Relaxed structures: NbTi3Si3Ge

In NbTi3Si3Ge, every Nb atom was replaced by V, Zr, Hf or Ta. Each began in the structure of NbTi3Si3Ge, and the atoms and the lattice relaxed within its symmetry.

ZrTi3Si3Ge (Pm), held on the lattice of NbTi3Si3Ge, relaxed in PBEsol:
{"group": "Pm", "cell": {"a": 4.408, "b": 3.58, "c": 7.533, "beta": 91.8}, "sites": [["Ge", "1b", 0.0066, 0.5, 0.2596], ["Si", "1a", 0.4001, 0, 0.2249], ["Si", "1a", 0.5232, 0, 0.736], ["Si", "1b", 0.8688, 0.5, 0.7812], ["Ti", "1a", 0.8609, 0, 0.0232], ["Ti", "1b", 0.3548, 0.5, 0.9666], ["Ti", "1b", 0.5392, 0.5, 0.4762], ["Zr", "1a", 0.0403, 0, 0.5323]]}
